Relaxed structures: TiRu

The amount of Pb in TiRu was varied, by putting it in place of one Ru atom in cells of 32, 16 and 8 atoms. In each cell the atoms and the lattice relaxed.

TiRu (Pm-3m), relaxed in r2SCAN+rVV10+SOC:
{"group": "Pm-3m", "cell": {"a": 3.058}, "sites": [["Ru", "1b", 0.5, 0.5, 0.5], ["Ti", "1a", 0, 0, 0]]}

Pb substituting for Ru in TiRu (Pm-3m), 6.25% Pb, relaxed in r2SCAN:
{"group": "Fm-3m", "cell": {"a": 12.355}, "sites": [["Pb", "4b", 0, 0, 0.5], ["Ru", "4a", 0, 0, 0], ["Ru", "8c", 0.25, 0.25, 0.25], ["Ru", "24d", 0, 0.25, 0.25], ["Ru", "24e", 0, 0, 0.249], ["Ti", "32f", 0.1238, 0.1238, 0.1238], ["Ti", "32f", 0.1299, 0.1299, 0.3701]]}

Pb substituting for Ru in TiRu (Pm-3m), 6.25% Pb, relaxed in PBEsol:
{"group": "Fm-3m", "cell": {"a": 12.275}, "sites": [["Pb", "4b", 0, 0, 0.5], ["Ru", "4a", 0, 0, 0], ["Ru", "8c", 0.25, 0.25, 0.25], ["Ru", "24d", 0, 0.25, 0.25], ["Ru", "24e", 0, 0, 0.2489], ["Ti", "32f", 0.1238, 0.1238, 0.1238], ["Ti", "32f", 0.13, 0.13, 0.37]]}

Pb substituting for Ru in TiRu (Pm-3m), 6.25% Pb, relaxed in r2SCAN+rVV10+SOC:
{"group": "Fm-3m", "cell": {"a": 12.321}, "sites": [["Pb", "4b", 0, 0, 0.5], ["Ru", "4a", 0, 0, 0], ["Ru", "8c", 0.25, 0.25, 0.25], ["Ru", "24d", 0, 0.25, 0.25], ["Ru", "24e", 0, 0, 0.2491], ["Ti", "32f", 0.1239, 0.1239, 0.1239], ["Ti", "32f", 0.1298, 0.1298, 0.3702]]}

Pb substituting for Ru in TiRu (Pm-3m), 6.25% Pb, relaxed in HSE06:
{"group": "Fm-3m", "cell": {"a": 12.305}, "sites": [["Pb", "4b", 0, 0, 0.5], ["Ru", "4a", 0, 0, 0], ["Ru", "8c", 0.25, 0.25, 0.25], ["Ru", "24d", 0, 0.25, 0.25], ["Ru", "24e", 0, 0, 0.2491], ["Ti", "32f", 0.1239, 0.1239, 0.1239], ["Ti", "32f", 0.1298, 0.1298, 0.3702]]}

Pb substituting for Ru in TiRu (Pm-3m), 12.5% Pb, relaxed in r2SCAN:
{"group": "Pm-3m", "cell": {"a": 6.224}, "sites": [["Pb", "1a", 0, 0, 0], ["Ru", "1b", 0.5, 0.5, 0.5], ["Ru", "3c", 0, 0.5, 0.5], ["Ru", "3d", 0, 0, 0.5], ["Ti", "8g", 0.2578, 0.2578, 0.2578]]}

Pb substituting for Ru in TiRu (Pm-3m), 12.5% Pb, relaxed in PBEsol:
{"group": "Pm-3m", "cell": {"a": 6.182}, "sites": [["Pb", "1a", 0, 0, 0], ["Ru", "1b", 0.5, 0.5, 0.5], ["Ru", "3c", 0, 0.5, 0.5], ["Ru", "3d", 0, 0, 0.5], ["Ti", "8g", 0.2579, 0.2579, 0.2579]]}

Pb substituting for Ru in TiRu (Pm-3m), 12.5% Pb, relaxed in r2SCAN+rVV10+SOC:
{"group": "Pm-3m", "cell": {"a": 6.205}, "sites": [["Pb", "1a", 0, 0, 0], ["Ru", "1b", 0.5, 0.5, 0.5], ["Ru", "3c", 0, 0.5, 0.5], ["Ru", "3d", 0, 0, 0.5], ["Ti", "8g", 0.2576, 0.2576, 0.2576]]}

Pb substituting for Ru in TiRu (Pm-3m), 12.5% Pb, relaxed in HSE06:
{"group": "Pm-3m", "cell": {"a": 6.198}, "sites": [["Pb", "1a", 0, 0, 0], ["Ru", "1b", 0.5, 0.5, 0.5], ["Ru", "3c", 0, 0.5, 0.5], ["Ru", "3d", 0, 0, 0.5], ["Ti", "8g", 0.2578, 0.2578, 0.2578]]}

Pb substituting for Ru in TiRu (Pm-3m), 25% Pb, relaxed in r2SCAN:
{"group": "Im-3m", "cell": {"a": 6.323}, "sites": [["Pb", "2a", 0, 0, 0], ["Ru", "6b", 0, 0, 0.5], ["Ti", "8c", 0.25, 0.25, 0.25]]}

Pb substituting for Ru in TiRu (Pm-3m), 25% Pb, relaxed in PBEsol:
{"group": "Im-3m", "cell": {"a": 6.279}, "sites": [["Pb", "2a", 0, 0, 0], ["Ru", "6b", 0, 0, 0.5], ["Ti", "8c", 0.25, 0.25, 0.25]]}

Pb substituting for Ru in TiRu (Pm-3m), 25% Pb, relaxed in r2SCAN+rVV10+SOC:
{"group": "Im-3m", "cell": {"a": 6.301}, "sites": [["Pb", "2a", 0, 0, 0], ["Ru", "6b", 0, 0, 0.5], ["Ti", "8c", 0.25, 0.25, 0.25]]}

Pb substituting for Ru in TiRu (Pm-3m), 25% Pb, relaxed in HSE06:
{"group": "Im-3m", "cell": {"a": 6.295}, "sites": [["Pb", "2a", 0, 0, 0], ["Ru", "6b", 0, 0, 0.5], ["Ti", "8c", 0.25, 0.25, 0.25]]}
